AlB3P2As2 (R3m)

The starting structure is that of BP (F-43m), with 1/2 of the P replaced by As and 1/4 of the B replaced by Al in one ordered arrangement.

Quantum ESPRESSO relaxed the cell in LDA, with GBRV 1.5 ultrasoft LDA pseudopotentials, cutoffs of 40 Ry for the orbitals and 320 Ry for the density, and Gaussian smearing of 0.02 eV. That geometry also served for the hybrid HSE06 (VASP). A copy was also relaxed with the machine-learned potential PET-OMAD-S.

Computing times, on virtual CPUs of a shared server
Method | k-points | One run
LDA (Quantum ESPRESSO) | 8×8×8 | 83 s on 2 CPUs
HSE06 (VASP) | 5×5×5 | not given
PET-OMAD-S | n/a | under 1 s on 1 CPU
One run is the wall time to compute the 8-atom cell from scratch, at fixed geometry with those k-points, plus any analysis of its bands, orbitals and charges, which differs between methods.

The HSE06 k-mesh misses a band edge, which was reached by a step of 0.16 eV along the LDA bands. The formation energy's elemental references include orthorhombic P. The hardness isn't simulated, but is estimated as 0.151 times the shear modulus, by Teter's empirical rule. In tests on known covalent crystals, that was typically within 20% of the measured hardness, and at times 50% off. It leaves out the hardening of real samples by alloying, dopants and other defects.

The crystal is trigonal, R3m (No. 160, hexagonal axes), with a = 3.410 Å, c = 34.225 Å. Its sites are B 3a (0, 0, 0.9957), 3a (0, 0, 0.5080), 3a (0, 0, 0.2489); Al 3a (0, 0, 0.7496); P 3a (0, 0, 0.0526), 3a (0, 0, 0.5647); As 3a (0, 0, 0.8212), 3a (0, 0, 0.3093).

Property | LDA | HSE06 | PET-OMAD-S
Band gap (eV) | 0.15 | 0.92 | n/a
Formation energy (eV/atom) | −0.135 | n/a | −0.137
Volume per atom (Å³) | 14.36 | n/a | 14.62
Bulk modulus (GPa) | 128 | n/a | 118
Vickers hardness estimate (GPa) | 14.5 | n/a | 11.9
Shear modulus (GPa) | 96 | n/a | 79

At 0 K, LDA finds no imaginary vibration at the zone centre.